Relaxed structures: Sr2MgH6

Superlattices of Sr2MgH6 and Ca2MgH6 were built with (0001) interfaces. Each has n planes of Sr and then n of Ca, and n was varied. Each stands free: its atoms and lattice relaxed, so the two kinds of layer share one in-plane lattice. The two pure crystals are given unstrained, in the same structure.

Sr2MgH6 (P-3m1), relaxed in HSE06 (VASP):
{"group": "P-3m1", "cell": {"a": 5.467, "c": 4.189}, "sites": [["H", "6i", 0.177, 0.3539, 0.2355], ["Mg", "1a", 0, 0, 0], ["Sr", "2d", "1/3", "2/3", 0.7376]]}

Sr2MgH6 (P-3m1), relaxed in LDA (GPAW):
{"group": "P-3m1", "cell": {"a": 5.343, "c": 4.113}, "sites": [["H", "6i", 0.1791, 0.3581, 0.2379], ["Mg", "1a", 0, 0, 0], ["Sr", "2d", "1/3", "2/3", 0.7368]]}

SrCaMgH6 (P3m1), 1 + 1 superlattice, unstable to distortion according to a learned potential, relaxed in PBEsol (Quantum ESPRESSO):
{"group": "P3m1", "cell": {"a": 5.318, "c": 4.001}, "sites": [["Ca", "1b", "1/3", "2/3", 0.7443], ["H", "3d", 0.1833, 0.3666, 0.24], ["H", "3d", 0.3603, 0.1801, 0.7585], ["Mg", "1a", 0, 0, 0.996], ["Sr", "1c", "2/3", "1/3", 0.2642]]}

SrCaMgH6 (P3m1), 1 + 1 superlattice, unstable to distortion according to a learned potential, relaxed in r2SCAN (VASP):
{"group": "P3m1", "cell": {"a": 5.376, "c": 4.042}, "sites": [["Ca", "1b", "1/3", "2/3", 0.7447], ["H", "3d", 0.1808, 0.3616, 0.2367], ["H", "3d", 0.3552, 0.1776, 0.7611], ["Mg", "1a", 0, 0, 0.9959], ["Sr", "1c", "2/3", "1/3", 0.2659]]}

SrCaMgH6 (P3m1), 1 + 1 superlattice, unstable to distortion according to a learned potential, relaxed in LDA (GPAW):
{"group": "P3m1", "cell": {"a": 5.25, "c": 3.973}, "sites": [["Ca", "1b", "1/3", "2/3", 0.7437], ["H", "3d", 0.1835, 0.367, 0.2405], ["H", "3d", 0.3604, 0.1802, 0.7581], ["Mg", "1a", 0, 0, 0.9958], ["Sr", "1c", "2/3", "1/3", 0.2645]]}

SrCaMgH6 (P-3m1), 2 + 2 superlattice, unstable to distortion according to a learned potential, relaxed in PBEsol (Quantum ESPRESSO):
{"group": "P-3m1", "cell": {"a": 5.316, "c": 7.977}, "sites": [["Ca", "2d", "1/3", "2/3", 0.8851], ["H", "6i", 0.1805, 0.361, 0.6403], ["H", "6i", 0.1837, 0.3674, 0.1196], ["Mg", "2c", 0, 0, 0.2353], ["Sr", "2d", "1/3", "2/3", 0.3768]]}

SrCaMgH6 (P-3m1), 2 + 2 superlattice, unstable to distortion according to a learned potential, relaxed in r2SCAN (VASP):
{"group": "P-3m1", "cell": {"a": 5.375, "c": 8.06}, "sites": [["Ca", "2d", "1/3", "2/3", 0.8862], ["H", "6i", 0.1781, 0.3561, 0.6417], ["H", "6i", 0.1811, 0.3621, 0.1209], ["Mg", "2c", 0, 0, 0.2355], ["Sr", "2d", "1/3", "2/3", 0.377]]}

SrCaMgH6 (P-3m1), 2 + 2 superlattice, unstable to distortion according to a learned potential, relaxed in LDA (GPAW):
{"group": "P-3m1", "cell": {"a": 5.248, "c": 7.921}, "sites": [["Ca", "2d", "1/3", "2/3", 0.8852], ["H", "6i", 0.1806, 0.3612, 0.6405], ["H", "6i", 0.1839, 0.3677, 0.119], ["Mg", "2c", 0, 0, 0.2347], ["Sr", "2d", "1/3", "2/3", 0.3771]]}

Ca2MgH6 (P-3m1), unstable to distortion according to a learned potential, relaxed in PBEsol (Quantum ESPRESSO):
{"group": "P-3m1", "cell": {"a": 5.222, "c": 3.829}, "sites": [["Ca", "2d", "1/3", "2/3", 0.7405], ["H", "6i", 0.1848, 0.3697, 0.2446], ["Mg", "1a", 0, 0, 0]]}

Ca2MgH6 (P-3m1), unstable to distortion according to a learned potential, relaxed in r2SCAN (VASP):
{"group": "P-3m1", "cell": {"a": 5.277, "c": 3.862}, "sites": [["Ca", "2d", "1/3", "2/3", 0.7392], ["H", "6i", 0.1824, 0.3647, 0.2417], ["Mg", "1a", 0, 0, 0]]}

Ca2MgH6 (P-3m1), unstable to distortion according to a learned potential, relaxed in LDA (GPAW):
{"group": "P-3m1", "cell": {"a": 5.15, "c": 3.802}, "sites": [["Ca", "2d", "1/3", "2/3", 0.7403], ["H", "6i", 0.1851, 0.3701, 0.2452], ["Mg", "1a", 0, 0, 0]]}
